Relaxed structures: Hf2Ta2CN3

Films of Hf2Ta2CN3 with (11-20) faces were cut to different thicknesses. Each has the bulk's composition, and bare surfaces. Indices refer to the conventional cell of the ordered crystal (P-3m1). The in-plane lattice was held at the bulk's, and all atoms relaxed.

Hf2Ta2CN3 (P-3m1), relaxed in PBEsol:
{"group": "P-3m1", "cell": {"a": 3.065, "c": 10.829}, "sites": [["C", "1a", 0, 0, 0], ["Hf", "2d", "1/3", "2/3", 0.6249], ["N", "1b", 0, 0, 0.5], ["N", "2c", 0, 0, 0.2479], ["Ta", "2d", "1/3", "2/3", 0.1224]]}

Hf2Ta2CN3 (P-3m1), relaxed in r2SCAN+D3(BJ):
{"group": "P-3m1", "cell": {"a": 3.068, "c": 10.876}, "sites": [["C", "1a", 0, 0, 0], ["Hf", "2d", "1/3", "2/3", 0.6247], ["N", "1b", 0, 0, 0.5], ["N", "2c", 0, 0, 0.2486], ["Ta", "2d", "1/3", "2/3", 0.1222]]}

The (11-20) surface of Hf2Ta2CN3 (P-3m1), 4.6 Å film, relaxed in r2SCAN:
24
Lattice="10.9094 0 0 0 5.3306 0 0 0 16.0648" pbc="T T F"
Hf 4.027 1.194 6.541
Hf 6.883 4.136 6.541
N 8.214 2.621 6.595
C 0 2.665 6.578
N 2.696 2.709 6.595
N 5.455 2.665 6.573
Ta 9.598 1.156 6.65
Ta 1.312 4.174 6.65
C 0 0 8.032
N 2.743 0.024 8.032
N 5.455 0 8.032
Ta 1.33 1.669 8.032
Hf 6.816 1.693 8.032
Hf 4.093 3.638 8.032
Ta 9.579 3.662 8.032
N 8.166 5.306 8.032
Ta 9.598 1.156 9.414
Ta 1.312 4.174 9.414
Hf 4.027 1.194 9.524
N 8.214 2.621 9.47
C 0 2.665 9.487
N 2.696 2.709 9.47
N 5.455 2.665 9.492
Hf 6.883 4.136 9.524

The (11-20) surface of Hf2Ta2CN3 (P-3m1), 4.6 Å film, relaxed in PBEsol:
24
Lattice="10.8294 0 0 0 5.3081 0 0 0 16.0648" pbc="T T F"
Hf 4.014 1.16 6.544
Hf 6.816 4.148 6.544
N 8.157 2.638 6.6
C 0 2.654 6.579
N 2.672 2.67 6.6
N 5.415 2.654 6.574
Ta 9.513 1.143 6.664
Ta 1.317 4.166 6.664
C 0 0 8.032
N 2.725 0.026 8.032
N 5.415 0 8.032
Ta 1.335 1.659 8.032
Hf 6.767 1.689 8.032
Hf 4.062 3.619 8.032
Ta 9.495 3.649 8.032
N 8.104 5.282 8.032
Ta 9.513 1.143 9.401
Ta 1.317 4.166 9.401
Hf 4.014 1.16 9.521
N 8.157 2.638 9.465
C 0 2.654 9.486
N 2.672 2.67 9.465
N 5.415 2.654 9.491
Hf 6.816 4.148 9.521

The (11-20) surface of Hf2Ta2CN3 (P-3m1), 6.1 Å film, relaxed in r2SCAN:
32
Lattice="10.9094 0 0 0 5.3306 0 0 0 17.5971" pbc="T T F"
Hf 4.059 1.181 6.526
Hf 6.851 4.15 6.526
N 8.211 2.625 6.64
C 0 2.665 6.607
N 2.698 2.706 6.64
N 5.455 2.665 6.576
Ta 9.587 1.159 6.682
Ta 1.322 4.172 6.682
N 5.455 0 7.835
N 2.721 0.012 7.921
N 8.189 5.319 7.921
C 0 0 7.993
Ta 1.336 1.708 8.019
Hf 6.813 1.72 8.033
Hf 4.096 3.61 8.033
Ta 9.573 3.623 8.019
Hf 4.096 0.945 9.565
Ta 9.573 0.958 9.578
C 0 2.665 9.604
Ta 1.336 4.373 9.578
Hf 6.813 4.386 9.565
N 2.721 2.677 9.676
N 8.189 2.653 9.676
N 5.455 2.665 9.762
Ta 1.322 1.506 10.915
Ta 9.587 3.824 10.915
C 0 0 10.991
N 2.698 0.041 10.957
N 5.455 0 11.021
N 8.211 5.29 10.957
Hf 6.851 1.484 11.071
Hf 4.059 3.846 11.071

The (11-20) surface of Hf2Ta2CN3 (P-3m1), 6.1 Å film, relaxed in PBEsol:
32
Lattice="10.8294 0 0 0 5.3081 0 0 0 17.5971" pbc="T T F"
Hf 4.032 1.142 6.525
Hf 6.797 4.166 6.525
N 8.151 2.638 6.637
C 0 2.654 6.605
N 2.679 2.67 6.637
N 5.415 2.654 6.575
Ta 9.506 1.139 6.685
Ta 1.323 4.169 6.685
N 5.415 0 7.881
C 0 0 8.004
N 2.704 0.01 7.95
Ta 1.335 1.695 8.025
Hf 6.761 1.711 8.022
Hf 4.069 3.597 8.022
Ta 9.495 3.614 8.025
N 8.125 5.298 7.95
Hf 4.069 0.943 9.575
Ta 9.495 0.959 9.572
N 8.125 2.644 9.647
C 0 2.654 9.593
N 2.704 2.664 9.647
Ta 1.335 4.349 9.572
Hf 6.761 4.365 9.575
N 5.415 2.654 9.716
Ta 1.323 1.515 10.912
Ta 9.506 3.793 10.912
C 0 0 10.992
N 2.679 0.016 10.96
N 5.415 0 11.022
N 8.151 5.292 10.96
Hf 6.797 1.512 11.073
Hf 4.032 3.796 11.073

The (11-20) surface of Hf2Ta2CN3 (P-3m1), 7.7 Å film, relaxed in r2SCAN:
40
Lattice="10.9094 0 0 0 5.3306 0 0 0 19.1295" pbc="T T F"
Hf 4.055 1.161 6.494
N 5.455 2.665 6.531
Hf 6.855 4.169 6.494
N 8.225 2.648 6.635
C 0 2.665 6.616
N 2.684 2.682 6.635
Ta 9.58 1.16 6.67
Ta 1.33 4.171 6.67
N 5.455 0 7.83
C 0 0 7.998
N 2.727 0.006 7.962
Ta 1.338 1.712 8.049
Hf 6.794 1.745 8.003
Hf 4.115 3.586 8.003
Ta 9.571 3.619 8.049
N 8.183 5.325 7.962
Hf 4.115 0.91 9.565
Ta 9.563 0.954 9.565
C 0 2.665 9.565
N 2.721 2.65 9.565
N 5.455 2.665 9.565
N 8.189 2.681 9.565
Ta 1.346 4.377 9.565
Hf 6.795 4.421 9.565
C 0 0 11.132
Ta 1.338 1.712 11.08
Hf 6.794 1.745 11.126
Hf 4.115 3.586 11.126
Ta 9.571 3.619 11.08
N 2.727 0.006 11.168
N 8.183 5.325 11.168
N 5.455 0 11.299
Ta 9.58 1.16 12.46
N 8.225 2.648 12.494
C 0 2.665 12.513
N 2.684 2.682 12.494
Ta 1.33 4.171 12.46
Hf 4.055 1.161 12.635
N 5.455 2.665 12.599
Hf 6.855 4.169 12.635

The (11-20) surface of Hf2Ta2CN3 (P-3m1), 7.7 Å film, relaxed in PBEsol:
40
Lattice="10.8294 0 0 0 5.3081 0 0 0 19.1295" pbc="T T F"
Hf 4.025 1.131 6.499
N 5.415 2.654 6.539
Hf 6.805 4.177 6.499
C 0 2.654 6.615
N 2.663 2.657 6.635
N 8.166 2.651 6.635
Ta 9.504 1.133 6.673
Ta 1.326 4.175 6.673
N 5.415 0 7.879
C 0 0 8.017
N 2.704 0.003 7.989
Hf 6.75 1.735 8.003
Hf 4.08 3.574 8.003
N 8.125 5.305 7.989
Ta 1.33 1.704 8.052
Ta 9.499 3.604 8.052
Hf 4.086 0.903 9.565
Ta 9.492 0.947 9.565
N 2.699 2.638 9.565
C 0 2.654 9.565
N 5.415 2.654 9.565
N 8.131 2.67 9.565
Ta 1.337 4.361 9.565
Hf 6.744 4.405 9.565
C 0 0 11.113
N 2.704 0.003 11.14
Ta 1.33 1.704 11.078
Hf 6.75 1.735 11.127
Hf 4.08 3.574 11.127
Ta 9.499 3.604 11.078
N 8.125 5.305 11.14
N 5.415 0 11.251
Ta 9.504 1.133 12.457
C 0 2.654 12.514
N 2.663 2.657 12.495
N 8.166 2.651 12.495
Ta 1.326 4.175 12.457
Hf 4.025 1.131 12.63
N 5.415 2.654 12.591
Hf 6.805 4.177 12.63

The (11-20) surface of Hf2Ta2CN3 (P-3m1), 7.7 Å film, relaxed in r2SCAN+D3(BJ):
40
Lattice="10.8755 0 0 0 5.3141 0 0 0 19.1295" pbc="T T F"
Hf 4.04 1.152 6.492
N 5.438 2.657 6.53
Hf 6.835 4.162 6.492
N 8.2 2.64 6.634
C 0 2.657 6.612
N 2.676 2.674 6.634
Ta 9.551 1.149 6.666
Ta 1.324 4.165 6.666
N 5.438 0 7.837
C 0 0 8.002
N 2.718 0.006 7.967
Hf 6.774 1.74 8.004
Hf 4.102 3.574 8.004
N 8.157 5.308 7.967
Ta 1.334 1.71 8.05
Ta 9.542 3.604 8.05
Hf 4.103 0.905 9.565
Ta 9.533 0.945 9.565
N 2.714 2.644 9.565
C 0 2.657 9.565
N 5.438 2.657 9.565
N 8.162 2.67 9.565
Ta 1.342 4.369 9.565
Hf 6.772 4.409 9.565
C 0 0 11.128
Ta 1.334 1.71 11.079
Hf 6.774 1.74 11.126
Hf 4.102 3.574 11.126
Ta 9.542 3.604 11.079
N 2.718 0.006 11.162
N 8.157 5.308 11.162
N 5.438 0 11.293
Ta 9.551 1.149 12.464
N 8.2 2.64 12.496
C 0 2.657 12.518
N 2.676 2.674 12.496
Ta 1.324 4.165 12.464
Hf 4.04 1.152 12.638
N 5.438 2.657 12.6
Hf 6.835 4.162 12.638
